Relaxed structures from a DFT study of H on O's site in BaTiO3 (P4mm)

They can include metastable forms and reference structures, such as a clean host or a free molecule. Learned potentials proposed many of the starting structures, and made any amorphous part.

A periodic cell (Ba12HO35Ti12, charge +1), relaxed in r2SCAN:
60
Lattice="-3.972 -7.944 -4.1134 3.972 -7.944 4.1134 -7.944 3.972 4.1134" pbc="T T T"
Ti -5.992 -5.958 -2.159
O -1.973 -11.903 -1.999
O -3.962 -9.927 -2.018
O -5.951 -7.945 -2.009
O -1.972 -7.916 -2.031
O -7.93 -5.954 -2.025
O -3.934 -5.956 -2.038
O -1.973 -3.991 -2.029
Ti -1.998 -5.964 -1.874
Ba -3.985 -7.954 -0.009
O -1.98 -5.966 0.043
Ba -7.965 -3.965 -0.013
Ba -3.992 -3.96 -0.005
O -1.982 -13.896 0.111
O -5.96 -9.935 0.065
O -1.989 -9.921 0.123
O -9.92 -5.957 0.108
O -5.953 -5.961 0.114
O -5.965 -1.979 0.109
O -1.973 -1.988 0.102
Ti -5.968 -9.931 1.887
Ti -5.968 -1.979 1.947
Ti -1.989 -1.974 1.948
Ti -1.993 -9.948 1.962
Ti -9.938 -5.977 1.952
Ti -5.992 -5.953 1.957
Ti -2.004 -5.963 2.047
O -5.952 -11.908 2.113
O -1.982 -11.908 2.116
O -7.922 -9.933 2.122
O -3.988 -9.93 2.114
O 0.008 -9.931 2.103
O -5.953 -7.966 2.122
O -1.981 -7.926 2.107
O 1.998 -7.943 2.111
O -7.932 -5.959 2.107
O -3.945 -5.962 2.089
O -0.001 -5.955 2.097
O -5.954 -3.977 2.106
O -1.982 -3.986 2.093
O -7.954 -1.981 2.079
O -3.973 -1.984 2.09
O -5.953 0.011 2.096
Ba -7.932 -11.905 4.103
Ba -7.936 -7.955 4.104
Ba -3.999 -7.96 4.1
Ba 0.002 -7.947 4.08
Ba -7.93 -3.988 4.111
Ba -3.995 -3.97 4.076
Ba 0.008 -3.972 4.075
Ba -7.929 0.013 4.109
Ba -3.987 0.006 4.075
H -5.957 -9.934 4.235
O -5.947 -5.958 4.23
O -1.991 -5.956 4.187
O -5.96 -1.98 4.238
Ti -5.969 -5.958 6.074
Ti -2.019 -5.955 6.064
Ti -5.956 -1.997 6.074
O -3.952 -5.956 6.208

A periodic cell (Ba12HO35Ti12, charge +1), relaxed in r2SCAN:
60
Lattice="-3.972 -7.944 -4.1134 3.972 -7.944 4.1134 -7.944 3.972 4.1134" pbc="T T T"
Ti -5.978 -5.967 -2.158
O -1.985 -11.927 -2.007
O -3.936 -9.897 -1.999
O -5.956 -7.944 -2.001
H -1.988 -7.941 -1.991
O -7.935 -5.959 -2.013
O -3.936 -5.989 -1.999
O -1.982 -3.957 -2.008
Ba -3.99 -7.945 -0.015
Ba -7.947 -3.97 -0.026
Ba -3.996 -3.959 -0.02
O -1.98 -13.904 0.113
O -5.959 -9.93 0.116
O -1.984 -9.91 0.083
O -5.964 -5.953 0.118
O -1.981 -5.978 0.078
O -9.925 -5.931 0.147
O -5.966 -1.981 0.118
O -1.978 -1.979 0.11
Ti -1.997 -9.93 1.943
Ti -1.989 -5.964 1.94
Ti -5.969 -9.94 1.957
Ti -9.934 -6.103 1.982
Ti -5.963 -5.953 1.959
Ti -5.969 -1.99 1.96
Ti -1.998 -1.981 1.95
Ti -9.938 -1.842 1.981
O -5.954 -11.917 2.109
O -1.973 -11.913 2.1
O -7.945 -9.935 2.109
O -3.964 -9.928 2.095
O 0.009 -9.924 2.095
O -5.965 -7.937 2.115
O -1.98 -7.94 2.101
O 1.989 -7.943 2.105
O -3.966 -5.957 2.09
O 0.009 -5.965 2.094
O -7.97 -5.922 2.116
O -5.949 -3.969 2.112
O -1.966 -3.972 2.092
O -7.97 -2.019 2.117
O -3.965 -1.986 2.096
O -5.969 -0.004 2.122
Ba -7.942 -7.945 4.088
Ba -3.966 -7.936 4.067
Ba -0.018 -7.945 4.09
Ba -7.945 -3.975 4.082
Ba -3.961 -3.974 4.072
Ba -0.02 -3.984 4.098
Ba -7.941 0.002 4.089
Ba -3.966 -0.008 4.076
O -1.987 -5.961 4.229
O -5.953 -5.947 4.229
O -5.954 -1.995 4.231
O -5.952 -9.956 4.259
Ti -2.004 -5.958 6.073
Ti -5.964 -5.913 6.065
Ti -5.959 -2.037 6.068
O -3.974 -5.954 6.221
Ba -3.961 -3.971 8.216

A periodic cell (Ba26HO77Ti26, charge +1), relaxed in r2SCAN:
130
Lattice="11.9159 3.972 0 0 11.9159 -4.1134 3.972 0 12.3402" pbc="T T T"
Ti 9.929 9.925 -2.151
Ti 1.984 9.914 -2.146
Ti 5.957 9.928 -2.146
Ti 9.93 13.901 -2.149
O 1.989 7.945 -1.995
O 5.961 7.943 -1.995
O 3.971 9.932 -1.992
O 7.948 9.928 -1.999
O 11.923 9.925 -1.995
O 1.99 11.948 -2.018
O 5.957 11.918 -1.992
O 9.934 11.917 -2
O 7.945 13.903 -2
O 11.923 13.905 -1.994
Ba 3.97 3.967 -0.005
Ba 7.942 3.971 -0.019
Ba 3.976 7.942 -0.019
Ba 7.946 7.943 -0.022
Ba 11.919 7.937 -0.006
Ba 3.99 11.895 -0.004
Ba 7.946 11.91 -0.023
Ba 11.912 11.912 -0.021
O 5.955 1.986 0.126
O 1.989 5.955 0.125
O 5.959 5.955 0.126
O 9.936 5.957 0.124
O 1.987 9.937 0.123
O 5.962 9.925 0.127
O 9.937 9.921 0.123
O 9.929 13.898 0.125
H 1.988 1.986 0.189
Ti 5.963 1.982 1.965
Ti 1.981 5.961 1.963
Ti 5.948 5.957 1.965
Ti 9.911 5.956 1.966
Ti 1.983 9.923 1.963
Ti 5.961 9.924 1.967
Ti 9.93 9.924 1.963
Ti 9.924 13.894 1.964
O 3.948 1.987 2.092
O 1.992 3.943 2.093
O 5.96 3.973 2.12
O 9.937 3.976 2.121
O 3.975 5.956 2.118
O 7.956 5.958 2.115
O 11.956 5.958 2.091
O 1.988 7.94 2.115
O 5.963 7.942 2.122
O 9.939 7.94 2.121
O 3.974 9.929 2.118
O 7.95 9.927 2.118
O 11.924 9.925 2.118
O 5.958 11.916 2.115
O 9.932 11.913 2.117
O 11.92 13.901 2.118
Ti 1.98 1.981 2.224
Ba 3.99 3.99 4.109
Ba 7.945 3.972 4.094
Ba 11.896 3.953 4.111
Ba 3.974 7.946 4.097
Ba 7.946 7.946 4.098
Ba 11.896 7.962 4.111
Ba 3.969 11.9 4.094
Ba 7.952 11.903 4.092
Ba 11.912 11.916 4.095
O 1.987 1.986 4.191
O 5.95 1.985 4.227
O 5.964 5.964 4.24
O 9.943 5.958 4.237
O 5.96 9.938 4.25
O 9.929 9.932 4.245
O 13.904 9.921 4.234
O 9.919 13.9 4.246
O 13.902 13.904 4.238
Ti 5.962 1.982 6.066
Ti 5.955 5.96 6.079
Ti 9.922 5.958 6.079
Ti 13.901 5.957 6.133
Ti 5.954 9.927 6.089
Ti 9.921 9.935 6.087
Ti 13.895 9.937 6.075
Ti 9.929 13.898 6.085
Ti 13.902 13.906 6.08
O 3.962 1.986 6.217
O 7.944 1.984 6.223
O 5.959 3.973 6.227
O 9.934 3.972 6.232
O 13.905 3.983 6.224
O 3.976 5.958 6.23
O 7.952 5.96 6.231
O 11.935 5.958 6.225
O 5.961 7.949 6.238
O 9.935 7.944 6.236
O 13.905 7.931 6.223
O 3.975 9.936 6.235
O 7.945 9.936 6.239
O 11.921 9.93 6.231
O 9.927 11.92 6.239
O 13.904 11.916 6.228
O 11.915 13.904 6.231
O 5.96 11.941 6.257
Ba 3.969 3.985 8.204
Ba 7.955 3.978 8.203
Ba 11.909 3.965 8.209
Ba 3.97 7.944 8.209
Ba 7.947 7.945 8.211
Ba 11.91 7.948 8.209
Ba 7.939 11.919 8.226
Ba 11.916 11.915 8.208
O 5.957 1.985 8.303
O 13.914 5.957 8.333
O 13.905 9.925 8.348
O 5.963 5.949 8.36
O 9.935 5.956 8.352
O 5.959 9.933 8.356
O 9.926 9.935 8.354
O 13.907 13.909 8.35
Ti 5.958 1.983 10.111
Ti 5.956 5.95 10.197
Ti 9.923 5.954 10.194
Ti 13.896 5.957 10.195
O 9.93 3.972 10.349
O 13.908 3.978 10.341
O 7.946 5.955 10.346
O 11.931 5.957 10.336
O 13.91 7.938 10.339
O 3.997 1.986 10.359
O 7.922 1.987 10.366
O 5.961 3.948 10.367
Ba 3.975 0.004 12.337

A periodic cell (Ba12HO35Ti12, charge +1), relaxed in HSE06:
60
Lattice="-3.972 -7.944 -4.1134 3.972 -7.944 4.1134 -7.944 3.972 4.1134" pbc="T T T"
Ti -6.054 -5.984 -2.171
O -1.952 -11.884 -2
O -3.914 -9.918 -2.006
O -5.929 -7.933 -2.005
O -1.949 -7.879 -2.017
O -7.889 -5.95 -2.013
O -3.882 -5.945 -2.019
O -1.949 -3.971 -2.02
Ti -2.058 -5.99 -1.891
Ba -4.013 -7.965 -0.016
Ba -7.98 -3.971 -0.026
Ba -4.017 -3.953 -0.017
O -1.972 -13.897 0.141
O -5.956 -9.934 0.084
O -1.985 -9.922 0.142
O -9.92 -5.953 0.134
O -5.947 -5.961 0.134
O -1.973 -5.957 0.061
O -5.955 -1.977 0.129
O -1.967 -1.982 0.123
Ti -2.053 -9.969 1.943
Ti -6.014 -9.934 1.864
Ti -10.001 -6.008 1.938
Ti -6.051 -5.949 1.943
Ti -6.03 -1.976 1.932
Ti -2.054 -1.996 1.926
Ti -2.07 -5.977 1.996
O -5.926 -11.897 2.122
O -1.964 -11.892 2.118
O -7.871 -9.929 2.132
O -3.945 -9.923 2.123
O 0.05 -9.926 2.104
O -5.927 -7.97 2.127
O -1.959 -7.905 2.103
O 2.02 -7.937 2.108
O -7.889 -5.955 2.111
O -3.896 -5.958 2.092
O 0.067 -5.952 2.1
O -5.932 -3.98 2.105
O -1.954 -3.977 2.09
O -7.896 -1.974 2.09
O -3.923 -1.985 2.091
O -5.929 0.016 2.099
Ba -7.957 -7.963 4.09
Ba -4.009 -7.957 4.088
Ba -0.022 -7.946 4.063
Ba -7.95 -3.994 4.096
Ba -4.008 -3.974 4.063
Ba -0.015 -3.988 4.06
Ba -7.952 0.009 4.085
Ba -4.007 0.005 4.061
O -5.944 -5.96 4.243
O -1.985 -5.951 4.21
H -5.94 -9.924 4.315
O -5.941 -1.983 4.253
Ti -2.068 -5.957 6.039
Ti -6.027 -5.986 6.052
Ti -6.019 -2.024 6.056
O -3.907 -5.95 6.212
Ba -3.983 -3.967 8.2

A periodic cell (Ba12HO35Ti12, net moment 1 μB), relaxed in HSE06:
60
Lattice="-3.972 -7.944 -4.1134 3.972 -7.944 4.1134 -7.944 3.972 4.1134" pbc="T T T"
Ti -5.988 -5.969 -2.18
O -1.966 -11.939 -1.993
O -3.965 -9.947 -2.016
O -1.965 -8.043 -2.01
O -5.941 -7.937 -1.998
O -7.922 -5.953 -2.003
O -3.942 -5.957 -2.04
Ti -2.004 -5.961 -1.973
Ba -3.981 -7.954 -0.04
Ba -7.957 -3.978 -0.042
Ba -3.989 -3.959 -0.032
O -1.983 -13.897 0.138
O -5.951 -9.928 0.096
O -9.923 -5.979 0.113
O -5.944 -5.964 0.146
O -1.982 -5.962 0.126
O -5.957 -1.984 0.134
O -1.979 -1.962 0.13
O -1.991 -9.95 0.153
Ti -5.975 -9.931 1.878
Ti -2.008 -9.935 1.948
Ti -9.966 -5.94 1.932
Ti -5.984 -1.982 1.93
Ti -2.016 -1.998 1.931
Ti -5.994 -5.958 1.95
Ti -2.016 -5.964 1.954
O -5.937 -11.895 2.131
O -1.973 -11.916 2.13
O 2.005 -11.816 2.103
O -7.895 -9.929 2.124
O -3.977 -9.932 2.129
O 0.001 -9.911 2.104
O -5.932 -7.969 2.134
O -1.991 -7.945 2.114
O 2.003 -7.906 2.118
O -7.903 -5.983 2.105
O -3.937 -5.961 2.109
O 0.002 -5.955 2.102
O -5.954 -3.971 2.099
O -1.987 -3.963 2.1
O -7.936 -1.984 2.075
O -3.962 -1.981 2.099
O -5.958 0.005 2.098
Ba -7.952 -7.949 4.073
Ba -3.984 -7.937 4.074
Ba -0.006 -7.935 4.064
Ba -7.938 -3.991 4.091
Ba -3.993 -3.976 4.064
Ba 0.001 -3.984 4.056
Ba -7.937 0.018 4.089
Ba -3.992 0.007 4.061
H -5.952 -9.93 4.244
O -5.952 -5.934 4.23
O -1.984 -5.95 4.248
O -5.956 -1.982 4.239
Ti -5.985 -1.99 6.045
Ti -5.986 -5.984 6.054
Ti -2.017 -5.955 6.06
O -3.937 -5.931 6.215
Ba -3.978 -3.965 8.184

A periodic cell (Ba12HO35Ti12, charge +1), relaxed in DD-RSH-CAM:
60
Lattice="-3.972 -7.944 -4.1134 3.972 -7.944 4.1134 -7.944 3.972 4.1134" pbc="T T T"
Ti -6.009 -5.961 -2.181
O -1.971 -11.902 -1.999
O -3.952 -9.926 -2.012
O -5.947 -7.94 -2.01
O -1.969 -7.908 -2.007
O -7.923 -5.953 -2.022
O -3.916 -5.954 -2.013
O -1.971 -3.988 -2.007
Ti -2.007 -5.966 -1.867
Ba -3.988 -7.954 -0.03
Ba -7.965 -3.965 -0.033
Ba -4 -3.956 -0.022
O -5.961 -9.934 0.082
O -5.961 -5.962 0.148
O -1.978 -5.963 0.071
O -5.971 -1.98 0.143
O -1.971 -1.981 0.137
O -1.974 -13.896 0.15
O -1.986 -9.93 0.159
O -9.92 -5.948 0.16
Ti -5.975 -9.931 1.845
Ti -2.006 -9.951 1.935
Ti -9.949 -5.984 1.941
Ti -6.003 -5.955 1.928
Ti -5.973 -1.98 1.924
Ti -2.001 -1.976 1.921
Ti -2.016 -5.966 2.001
O -5.951 -11.902 2.106
O -1.979 -11.906 2.117
O -7.91 -9.934 2.12
O -3.988 -9.93 2.111
O 0.014 -9.931 2.109
O -5.951 -7.971 2.116
O -1.978 -7.921 2.101
O 1.999 -7.943 2.112
O -7.921 -5.959 2.115
O -3.932 -5.962 2.089
O 0.011 -5.958 2.097
O -5.953 -3.978 2.106
O -1.977 -3.989 2.087
O -7.943 -1.98 2.101
O -3.968 -1.985 2.09
O -5.951 0.015 2.096
Ba -3.994 -3.978 4.048
Ba -7.94 -7.96 4.087
Ba -3.995 -7.958 4.076
Ba -0.004 -7.944 4.061
Ba -7.931 -3.99 4.09
Ba 0.006 -3.981 4.053
Ba -7.93 0.016 4.086
Ba -3.992 0.01 4.051
O -1.989 -5.954 4.223
H -5.955 -9.934 4.305
O -5.951 -5.967 4.273
O -5.949 -1.982 4.269
Ti -2.028 -5.954 6.03
Ti -5.965 -2.001 6.048
Ti -5.981 -5.957 6.059
O -3.939 -5.955 6.211
Ba -3.966 -3.96 8.2

A periodic cell (Ba12HO35Ti12, net moment 1 μB), relaxed in DD-RSH-CAM:
60
Lattice="-3.972 -7.944 -4.1134 3.972 -7.944 4.1134 -7.944 3.972 4.1134" pbc="T T T"
Ti -5.988 -5.967 -2.176
O -1.968 -11.947 -1.993
O -3.958 -9.955 -2.018
O -1.966 -8.067 -2.001
O -5.946 -7.935 -1.998
O -7.921 -5.956 -2.002
O -3.957 -5.957 -2.03
Ti -2.002 -5.961 -1.973
Ba -3.982 -7.955 -0.043
Ba -7.958 -3.98 -0.046
Ba -3.993 -3.957 -0.033
O -5.948 -9.929 0.091
O -9.924 -5.981 0.12
O -1.985 -5.963 0.14
O -5.956 -1.983 0.141
O -1.98 -1.961 0.143
O -1.984 -13.896 0.151
O -1.989 -9.95 0.164
O -5.946 -5.964 0.157
Ti -5.976 -9.931 1.864
Ti -2.008 -9.937 1.946
Ti -6 -5.96 1.948
Ti -9.97 -5.949 1.925
Ti -5.981 -1.983 1.929
Ti -2.014 -1.994 1.931
Ti -2.02 -5.964 1.952
O -5.938 -11.893 2.12
O -1.976 -11.91 2.13
O 2.003 -11.793 2.113
O -7.887 -9.93 2.114
O -3.971 -9.932 2.121
O 0.005 -9.904 2.105
O -5.933 -7.97 2.123
O -1.986 -7.937 2.115
O 2.001 -7.899 2.118
O -7.897 -5.986 2.104
O -3.933 -5.956 2.11
O 0.007 -5.955 2.102
O -5.951 -3.972 2.102
O -1.984 -3.966 2.101
O -7.917 -1.985 2.081
O -3.953 -1.981 2.099
O -5.956 0.005 2.1
Ba -7.954 -7.95 4.071
Ba -3.984 -7.938 4.07
Ba -0.007 -7.935 4.066
Ba -7.942 -3.992 4.085
Ba -3.995 -3.975 4.062
Ba 0.003 -3.986 4.058
Ba -7.943 0.017 4.084
Ba -3.995 0.006 4.059
H -5.95 -9.931 4.205
O -5.953 -5.934 4.241
O -5.958 -1.984 4.249
O -1.983 -5.949 4.255
Ti -5.991 -1.99 6.043
Ti -5.989 -5.975 6.05
Ti -2.021 -5.955 6.053
O -3.931 -5.929 6.215
Ba -3.983 -3.964 8.182
